Relaxed structures: GaAlNAs

The amount of Zn in GaAlNAs was varied, by putting it in place of one Ga atom in cells of 36 and 16 atoms. In each cell the atoms and the lattice relaxed.

Zn substituting for Ga in GaAlNAs (P3m1), 11.1% Zn, relaxed in PBEsol (VASP):
{"group": "R3m", "cell": {"a": 10.469, "c": 18.091}, "sites": [["Al", "9b", 0.1097, 0.2194, 0.3183], ["Al", "9b", 0.1103, 0.5551, 0.6496], ["Al", "9b", 0.1107, 0.5553, 0.316], ["As", "9b", 0.1065, 0.213, 0.1194], ["As", "9b", 0.1095, 0.5548, 0.1224], ["As", "9b", 0.1103, 0.5552, 0.4536], ["Ga", "3a", 0, 0, 0.5178], ["Ga", "3a", 0, 0, 0.8504], ["Ga", "18c", 0.0012, 0.3299, 0.1842], ["N", "3a", 0, 0, 0.3014], ["N", "3a", 0, 0, 0.6269], ["N", "3a", 0, 0, 0.9588], ["N", "18c", 0.0001, 0.332, 0.2932], ["Zn", "3a", 0, 0, 0.1927]]}

Zn substituting for Ga in GaAlNAs (P3m1), 25% Zn, relaxed in PBEsol (VASP):
16
Lattice="-3.4477 -0.0013 -6.1002 3.4477 -0.0013 -6.1002 3.4477 -5.9688 -0.0012" pbc="T T T"
As 0 -1.917 -10.053
As 1.808 -5.008 -10.014
Ga 1.681 -2.998 -8.83
Zn 0 -0.024 -8.657
N 1.714 -2.985 -6.854
N 0 -0.007 -6.699
Al 1.734 -4.982 -6.394
Al 5.161 -4.982 -6.394
Al 0 -1.98 -6.374
Al 3.448 -1.99 -6.446
As 1.64 -5.007 -3.913
As 0 -1.999 -3.878
Ga 3.448 -5.926 -2.751
Ga 1.766 -2.997 -2.73
N 3.448 -5.963 -0.773
N 1.734 -2.984 -0.753
